Fe5Pt2Ni3 (P4/mmm)

The starting structure is that of NiFe (P4/mmm), with 2/5 of the Ni replaced by Pt in one ordered arrangement.

Structure relaxed by PBEsol in the program VASP. Also run on that structure: r2SCAN (VASP). Relaxed separately: the machine-learned potential PET-OMat-S.

Computing times, on virtual CPUs of a shared Intel Xeon server
Method | k-points | One run
PBEsol (VASP) | 12×12×2 | 2.6 min on 6 CPUs
r2SCAN (VASP) | 12×12×2 | 14 min on 8 CPUs
PET-OMat-S | n/a | under 1 s on 1 CPU
One run is the wall time to compute the 10-atom cell from scratch, at fixed geometry with those k-points, plus any analysis of its bands, orbitals and charges, which differs between methods.

The density of states is a broadened average over interpolated bands, and can be 20% or more from the value at the Fermi level itself. The spins were started parallel, and another order may lie lower.

data_Fe5Pt2Ni3
_symmetry_space_group_name_H-M 'P4/mmm'
_symmetry_Int_Tables_number 123
_cell_length_a 2.592
_cell_length_b 2.592
_cell_length_c 17.736
_cell_angle_alpha 90
_cell_angle_beta 90
_cell_angle_gamma 90
loop_
_atom_site_label
_atom_site_fract_x
_atom_site_fract_y
_atom_site_fract_z
Fe1 0 0 0
Fe2 0 0 0.2166
Fe3 0 0 0.4056
Ni1 0.5 0.5 0.3114
Ni2 0.5 0.5 0.5
Pt1 0.5 0.5 0.1084

At 0 K, PET-OMat-S finds no imaginary vibration at the zone centre.

Property | PBEsol | PET-OMat-S | r2SCAN
Formation energy (eV/atom) | −0.073 | −0.104 | n/a
Spin moment per atom (μB) | 1.60 | n/a | 1.74
Volume per atom (Å³) | 11.91 | 12.23 | n/a
Bulk modulus (GPa) | n/a | 179 | n/a
Density of states at E_F (states/eV per atom) | 0.73 | n/a | 0.64

It has no band gap in PBEsol, and the states at the Fermi level are mainly Fe d and Ni d. LDA in the program GPAW has no result, as it didn't converge within the allowed steps. The force field EAM has no result, as it relaxes the parent to another structure.